Relaxed structures: Ag2CdGeSeTe3

In Ag2CdGeSeTe3, every Cd atom was replaced by Mg or Zn. Each began in the structure of Ag2CdGeSeTe3, and the atoms and the lattice relaxed within its symmetry.

Ag2CdGeSeTe3 (Cm), relaxed in B3PW91 (VASP):
{"group": "Cm", "cell": {"a": 8.806, "b": 8.922, "c": 7.66, "beta": 124.27}, "sites": [["Ag", "4b", 0.0022, 0.2367, 0.9986], ["Cd", "2a", 0.0107, 0.5, 0.5167], ["Ge", "2a", 0.4964, 0.5, 0.5171], ["Se", "2a", 0.3878, 0.5, 0.7439], ["Te", "2a", 0.3566, 0, 0.7658], ["Te", "4b", 0.3828, 0.2676, 0.2675]]}

Ag2CdGeSeTe3 (Cm), relaxed in optB88-vdW (CP2K):
{"group": "Cm", "cell": {"a": 8.917, "b": 9.022, "c": 7.742, "beta": 124.38}, "sites": [["Ag", "4b", 0.0093, 0.2332, 0.9972], ["Cd", "2a", 0.0019, 0.5, 0.5193], ["Ge", "2a", 0.4917, 0.5, 0.5166], ["Se", "2a", 0.3793, 0.5, 0.7441], ["Te", "2a", 0.3575, 0, 0.7747], ["Te", "4b", 0.3863, 0.2644, 0.2634]]}

Ag2MgGeSeTe3 (Cm), relaxed in PBEsol (our DFT code):
{"group": "Cm", "cell": {"a": 8.746, "b": 8.829, "c": 7.487, "beta": 125.14}, "sites": [["Ag", "4b", 0.002, 0.2364, 0.9976], ["Ge", "2a", 0.4926, 0.5, 0.5129], ["Mg", "2a", 0.0192, 0.5, 0.5273], ["Se", "2a", 0.3852, 0.5, 0.7479], ["Te", "2a", 0.3594, 0, 0.7694], ["Te", "4b", 0.3806, 0.2616, 0.2615]]}

Ag2MgGeSeTe3 (Cm), relaxed in B3PW91 (VASP):
{"group": "Cm", "cell": {"a": 8.759, "b": 8.881, "c": 7.644, "beta": 124.31}, "sites": [["Ag", "4b", 0.499, 0.2628, 0.9982], ["Ge", "2a", 0.4954, 0.5, 0.5139], ["Mg", "2a", 0.0212, 0.5, 0.5239], ["Se", "2a", 0.3846, 0.5, 0.7405], ["Te", "2a", 0.3573, 0, 0.7605], ["Te", "4b", 0.3825, 0.2632, 0.2702]]}

Ag2MgGeSeTe3 (Cm), relaxed in HSE06 (our DFT code):
{"group": "Cm", "cell": {"a": 8.736, "b": 8.852, "c": 7.643, "beta": 124.31}, "sites": [["Ag", "4b", 0.4991, 0.2634, 0.9983], ["Ge", "2a", 0.4955, 0.5, 0.514], ["Mg", "2a", 0.0205, 0.5, 0.5238], ["Se", "2a", 0.3846, 0.5, 0.7395], ["Te", "2a", 0.357, 0, 0.7605], ["Te", "4b", 0.3829, 0.2636, 0.2706]]}

Ag2MgGeSeTe3 (Cm), relaxed in optB88-vdW (CP2K):
{"group": "Cm", "cell": {"a": 8.813, "b": 8.937, "c": 7.793, "beta": 124.08}, "sites": [["Ag", "4b", 0.4836, 0.2617, 0.9982], ["Ge", "2a", 0.0059, 0, 0.518], ["Mg", "2a", 0.0355, 0.5, 0.5146], ["Se", "2a", 0.396, 0.5, 0.7505], ["Te", "2a", 0.3731, 0, 0.7597], ["Te", "4b", 0.3719, 0.2616, 0.2682]]}

Ag2ZnGeSeTe3 (Cm), relaxed in PBEsol (our DFT code):
{"group": "Cm", "cell": {"a": 8.43, "b": 8.561, "c": 7.534, "beta": 123.7}, "sites": [["Ag", "4b", 0.0008, 0.2355, 0.9984], ["Ge", "2a", 0.4941, 0.5, 0.5152], ["Se", "2a", 0.37, 0.5, 0.7412], ["Te", "2a", 0.3708, 0, 0.7604], ["Te", "4b", 0.3855, 0.251, 0.2712], ["Zn", "2a", 0.0142, 0.5, 0.5196]]}

Ag2ZnGeSeTe3 (Cm), relaxed in r2SCAN+SOC (our DFT code):
{"group": "Cm", "cell": {"a": 8.455, "b": 8.59, "c": 7.664, "beta": 123.15}, "sites": [["Ag", "4b", 0.0003, 0.2344, 0.9986], ["Ge", "2a", 0.4949, 0.5, 0.5154], ["Se", "2a", 0.3692, 0.5, 0.7348], ["Te", "2a", 0.3681, 0, 0.7572], ["Te", "4b", 0.3873, 0.2527, 0.276], ["Zn", "2a", 0.0142, 0.5, 0.5191]]}

Ag2ZnGeSeTe3 (Cm), relaxed in HSE06 (our DFT code):
{"group": "Cm", "cell": {"a": 8.476, "b": 8.609, "c": 7.684, "beta": 123.12}, "sites": [["Ag", "4b", 0.4995, 0.2644, 0.9989], ["Ge", "2a", 0.496, 0.5, 0.5156], ["Se", "2a", 0.3719, 0.5, 0.7336], ["Te", "2a", 0.365, 0, 0.7545], ["Te", "4b", 0.3874, 0.2553, 0.2779], ["Zn", "2a", 0.0149, 0.5, 0.5183]]}

Ag2ZnGeSeTe3 (Cm), relaxed in optB88-vdW (CP2K):
{"group": "Cm", "cell": {"a": 8.572, "b": 8.736, "c": 7.801, "beta": 123.03}, "sites": [["Ag", "4b", 0.4993, 0.2663, 0.9977], ["Ge", "2a", 0.4952, 0.5, 0.5156], ["Se", "2a", 0.3685, 0.5, 0.7377], ["Te", "2a", 0.3716, 0, 0.759], ["Te", "4b", 0.3864, 0.2504, 0.2741], ["Zn", "2a", 0.0149, 0.5, 0.5197]]}

Ag2ZnGeSeTe3 (Cm), held on the lattice of Ag2CdGeSeTe3, relaxed in r2SCAN (our DFT code):
{"group": "Cm", "cell": {"a": 8.777, "b": 8.893, "c": 7.63, "beta": 124.45}, "sites": [["Ag", "4b", 0.0007, 0.2371, 0.999], ["Ge", "2a", 0.4953, 0.5, 0.5169], ["Se", "2a", 0.3723, 0.5, 0.7368], ["Te", "2a", 0.3655, 0, 0.757], ["Te", "4b", 0.3861, 0.2552, 0.2749], ["Zn", "2a", 0.0147, 0.5, 0.5173]]}

Ag2ZnGeSeTe3 (Cm), held on the lattice of Ag2CdGeSeTe3, relaxed in PBEsol (our DFT code):
{"group": "Cm", "cell": {"a": 8.728, "b": 8.834, "c": 7.516, "beta": 124.83}, "sites": [["Ag", "4b", 0.0006, 0.2376, 0.9988], ["Ge", "2a", 0.4948, 0.5, 0.5165], ["Se", "2a", 0.373, 0.5, 0.7437], ["Te", "2a", 0.3697, 0, 0.7606], ["Te", "4b", 0.3836, 0.2527, 0.2694], ["Zn", "2a", 0.0158, 0.5, 0.5185]]}

Ag2ZnGeSeTe3 (Cm), held on the lattice of Ag2CdGeSeTe3, relaxed in HSE06 (our DFT code):
{"group": "Cm", "cell": {"a": 8.774, "b": 8.894, "c": 7.663, "beta": 124.28}, "sites": [["Ag", "4b", 0.4998, 0.2622, 0.9993], ["Ge", "2a", 0.4963, 0.5, 0.5169], ["Se", "2a", 0.3746, 0.5, 0.7351], ["Te", "2a", 0.3625, 0, 0.7544], ["Te", "4b", 0.3866, 0.2574, 0.2772], ["Zn", "2a", 0.0154, 0.5, 0.5165]]}

Ag2ZnGeSeTe3 (Cm), held on the lattice of Ag2CdGeSeTe3, relaxed in optB88-vdW (CP2K):
{"group": "Cm", "cell": {"a": 8.915, "b": 9.024, "c": 7.744, "beta": 124.36}, "sites": [["Ag", "4b", 0.5, 0.2639, 0.9984], ["Ge", "2a", 0.4957, 0.5, 0.5175], ["Se", "2a", 0.3706, 0.5, 0.7405], ["Te", "2a", 0.3706, 0, 0.7592], ["Te", "4b", 0.3844, 0.2518, 0.2718], ["Zn", "2a", 0.0159, 0.5, 0.518]]}
